Crystal record: Cd2Sn3S3Se2 (R-3m)

Cd2Sn3S3Se2 was modelled from Mg2Pb3S3Se2 (R-3m; itself made from PbS by substitution) by replacing Mg by Cd, then replacing Pb by Sn.

VASP relaxed the cell in r2SCAN, with PBE PAW potentials (S, Se, Cd, Sn_d), a 450 eV cutoff, Gaussian smearing of 0.1 eV. That geometry also served for the hybrid HSE06 (VASP). A copy was also relaxed with PBEsol (VASP).

Computing times, on virtual CPUs of a shared Intel Xeon server
Method | k-points | One run
r2SCAN (VASP) | 8×8×8 | 3.3 min on 16 CPUs
PBEsol (VASP) | 8×8×8 | 2.9 min on 4 CPUs
HSE06 (VASP) | 8×8×8 | 2.5 h on 16 CPUs
One run is the wall time to compute the 10-atom cell from scratch, at fixed geometry with those k-points, plus any analysis of its bands, orbitals and charges, which differs between methods. HSE06 (VASP) takes its exact exchange from every second k-point along each axis.

A machine-learned potential finds that this structure, once disturbed, distorts and gains at least 18 meV per atom. The formation energy's elemental references include the S8 molecule.

The crystal is trigonal (R-3m). Its primitive cell in POSCAR format:
Cd2Sn3S3Se2
1.0
-4.0952 0 0
2.0476 -3.5465 0
2.0476 1.1822 16.5126
Cd S Se Sn
2 3 2 3
Direct
0.2056 0.6028 0.8084
0.7944 0.3972 0.1916
0 0.5 0.5
0.4015 0.7008 0.1023
0.5985 0.2992 0.8977
0.8079 0.904 0.7119
0.1921 0.096 0.2881
0.4009 0.2004 0.6013
0.5991 0.7996 0.3987
0 0 0

At 0 K, the machine-learned potential MACE-MPA-0 finds no imaginary vibration in a supercell of 40 atoms.

Property | r2SCAN | HSE06 | PBEsol
Band gap (eV) | 0.33 | 0.60 | 0.07
Formation energy (eV/atom) | −0.496 | n/a | −0.460
Volume per atom (Å³) | 23.98 | n/a | 23.20
Harmonic-mean electron mass (m_e) | 0.185 | n/a | n/a

In r2SCAN the valence edge is mainly S p, Sn s and Se p; the conduction edge is mainly Sn p and Cd s.